Relaxed structures: PbSnO2

Sheets with different numbers of (001) layers were taken from layered PbSnO2, stacked as in the bulk. Each sheet stands free in vacuum, and its atoms and in-plane lattice relaxed.

A sheet of PbSnO2 (P4/nmm), 1 layer, relaxed in rev-vdW-DF2 (VASP):
4
Lattice="3.8952 0 0 0 3.8952 0 0 0 15.3636" pbc="T T F"
Sn 1.948 0 6.477
O 0 0 7.628
O 1.948 1.948 7.628
Pb 0 1.948 8.885

A sheet of PbSnO2 (P4/nmm), 2 layers, relaxed in rev-vdW-DF2 (VASP):
8
Lattice="3.9103 0 0 0 3.9103 0 0 0 20.4841" pbc="T T F"
Sn 1.955 0 6.439
O 0 0 7.583
O 1.955 1.955 7.583
Pb 0 1.955 8.831
Pb 1.955 0 11.653
O 0 0 12.901
O 1.955 1.955 12.901
Sn 0 1.955 14.045

A sheet of PbSnO2 (P4/nmm), 3 layers, relaxed in rev-vdW-DF2 (VASP):
12
Lattice="3.9142 0 0 0 3.9142 0 0 0 25.3734" pbc="T T F"
Sn 1.957 0 6.421
O 0 0 7.564
O 1.957 1.957 7.564
Pb 0 1.957 8.81
Pb 1.957 0 11.623
O 0 0 12.866
O 1.957 1.957 12.866
Sn 0 1.957 13.999
Sn 1.957 0 16.557
O 0 0 17.693
O 1.957 1.957 17.693
Pb 0 1.957 18.939

A sheet of PbSnO2 (P4/nmm), 4 layers, relaxed in rev-vdW-DF2 (VASP):
16
Lattice="3.9192 0 0 0 3.9192 0 0 0 30.4939" pbc="T T F"
Sn 1.96 0 6.437
O 0 0 7.578
O 1.96 1.96 7.578
Pb 0 1.96 8.822
Pb 1.96 0 11.61
O 0 0 12.851
O 1.96 1.96 12.851
Sn 0 1.96 13.981
Sn 1.96 0 16.513
O 0 0 17.643
O 1.96 1.96 17.643
Pb 0 1.96 18.883
Pb 1.96 0 21.672
O 0 0 22.916
O 1.96 1.96 22.916
Sn 0 1.96 24.057
